Relaxed structures: Ti4GeC2P

Superlattices of Ti4GeC2P and Ti4GeB2P were built with (0001) interfaces. Each has n planes of C and then n of B, and n was varied. Indices refer to the conventional cell of the ordered crystal (P-6m2). Each stands free: its atoms and lattice relaxed, so the two kinds of layer share one in-plane lattice. The two pure crystals are given unstrained, in the same structure.

Ti4GeBCP (P3m1), 1 + 1 superlattice, relaxed in PBEsol (GPAW):
{"group": "P3m1", "cell": {"a": 3.145, "c": 12.225}, "sites": [["B", "1a", 0, 0, 0.2618], ["C", "1a", 0, 0, 0.7387], ["Ge", "1b", "1/3", "2/3", 0.9962], ["P", "1c", "2/3", "1/3", 0.5029], ["Ti", "1b", "1/3", "2/3", 0.3647], ["Ti", "1b", "1/3", "2/3", 0.6431], ["Ti", "1c", "2/3", "1/3", 0.1619], ["Ti", "1c", "2/3", "1/3", 0.8307]]}

Ti4GeBCP (P-6m2), 2 + 2 superlattice, relaxed in PBEsol (GPAW):
{"group": "P-6m2", "cell": {"a": 3.136, "c": 24.547}, "sites": [["B", "2i", "2/3", "1/3", 0.1213], ["C", "2i", "2/3", "1/3", 0.3828], ["Ge", "2g", 0, 0, 0.2543], ["P", "1c", "1/3", "2/3", 0], ["P", "1d", "1/3", "2/3", 0.5], ["Ti", "2g", 0, 0, 0.0701], ["Ti", "2g", 0, 0, 0.4305], ["Ti", "2h", "1/3", "2/3", 0.1714], ["Ti", "2h", "1/3", "2/3", 0.3371]]}

Ti4GeB2P (P-6m2), relaxed in PBEsol (GPAW):
{"group": "P-6m2", "cell": {"a": 3.182, "c": 12.323}, "sites": [["B", "2h", "1/3", "2/3", 0.2615], ["Ge", "1e", "2/3", "1/3", 0], ["P", "1b", 0, 0, 0.5], ["Ti", "2g", 0, 0, 0.1621], ["Ti", "2i", "2/3", "1/3", 0.363]]}
